Relaxed structures: GaAlBi2

A uniaxial stress strained GaAlBi2 along [001]. Positive strain is tensile. The atoms and the rest of the lattice relaxed, so that the only stress is the imposed one.

GaAlBi2 (P-4m2), -2% uniaxial strain along [001], relaxed in PBE:
{"group": "P-4m2", "cell": {"a": 4.597, "c": 6.293}, "sites": [["Al", "1c", 0.5, 0.5, 0.5], ["Bi", "2g", 0, 0.5, 0.2506], ["Ga", "1a", 0, 0, 0]]}

GaAlBi2 (P-4m2), -1% uniaxial strain along [001], relaxed in PBE:
{"group": "P-4m2", "cell": {"a": 4.581, "c": 6.357}, "sites": [["Al", "1c", 0.5, 0.5, 0.5], ["Bi", "2g", 0, 0.5, 0.2506], ["Ga", "1a", 0, 0, 0]]}

GaAlBi2 (P-4m2), +1% uniaxial strain along [001], relaxed in PBE:
{"group": "P-4m2", "cell": {"a": 4.551, "c": 6.485}, "sites": [["Al", "1c", 0.5, 0.5, 0.5], ["Bi", "2g", 0, 0.5, 0.2505], ["Ga", "1a", 0, 0, 0]]}

GaAlBi2 (P-4m2), +2% uniaxial strain along [001], relaxed in PBE:
{"group": "P-4m2", "cell": {"a": 4.536, "c": 6.549}, "sites": [["Al", "1c", 0.5, 0.5, 0.5], ["Bi", "2g", 0, 0.5, 0.2506], ["Ga", "1a", 0, 0, 0]]}

GaAlBi2 (P-4m2), +2% uniaxial strain along [001], other dimensions held, relaxed in PBE:
{"group": "P-4m2", "cell": {"a": 4.566, "c": 6.549}, "sites": [["Al", "1c", 0.5, 0.5, 0.5], ["Bi", "2g", 0, 0.5, 0.2506], ["Ga", "1a", 0, 0, 0]]}
